Crystal record: Cs2AgI (R3m)

This crystal was modelled from Cs2AgCl (R3m) by replacing Cl by I.

Structure relaxed by HSE06 in the program VASP. Also run on that structure: TASK (GPAW). Relaxed separately: r2SCAN (VASP) and the machine-learned potential MACE-MPA-0.

Computing times, on virtual CPUs of a shared Intel Xeon server
Method | k-points | One run
HSE06 (VASP) | 3×3×3 | not given
r2SCAN (VASP) | 7×7×7 | not given
revTPSS (VASP) | 7×7×7 | not given
TASK (GPAW) | 7×7×7 | 11 min on 2 CPUs
B3PW91 (VASP) | 4×4×4 | not given
MACE-MPA-0 | n/a | under 1 s on 1 CPU
One run is the wall time to compute the 4-atom cell from scratch, at fixed geometry with those k-points, plus any analysis of its bands, orbitals and charges, which differs between methods. Semilocal runs correct the energies, forces and stresses of HSE06 (VASP) for a coarse k-mesh, and a single run's time leaves them out.

Spin-orbit coupling is left out of the properties listed below, though the crystal holds I. The formation energy's elemental references include the I2 molecule. TASK is a meta-GGA for band gaps, whose exchange depends strongly on the kinetic energy density, with LDA correlation. The HSE06 k-mesh is coarse, which can put its gap about 0.05 eV off.

data_Cs2AgI
_symmetry_space_group_name_H-M 'R3m'
_symmetry_Int_Tables_number 160
_cell_length_a 5.397
_cell_length_b 5.397
_cell_length_c 28.534
_cell_angle_alpha 90
_cell_angle_beta 90
_cell_angle_gamma 120
loop_
_atom_site_label
_atom_site_fract_x
_atom_site_fract_y
_atom_site_fract_z
I1 0 0 0.5914
Ag1 0 0 0.4243
Cs1 0 0 0.0065
Cs2 0 0 0.1763

Property | Method and value
Band gap (eV) | HSE06 gives 1.93, r2SCAN gives 1.91, TASK gives 3.45
Formation energy (eV/atom) | HSE06 gives −0.797, r2SCAN gives −0.846, MACE-MPA-0 gives −0.774
Volume per atom (Å³) | HSE06 gives 59.99, r2SCAN gives 57.13, MACE-MPA-0 gives 59.07
Bulk modulus (GPa) | MACE-MPA-0 gives 7
Harmonic-mean electron mass (m_e) | r2SCAN gives 0.390, TASK gives 0.860
Harmonic-mean hole mass (m_e) | r2SCAN gives 2.56
Shear modulus (GPa) | MACE-MPA-0 gives 3
Debye temperature from elasticity (K) | MACE-MPA-0 gives 84
Highest TO phonon at Γ (cm⁻¹) | r2SCAN gives 66, MACE-MPA-0 gives 62

In HSE06 the gap is indirect; the valence edge is mainly Ag s.

At 0 K, PBEsol in the program VASP finds no imaginary vibration at the zone centre.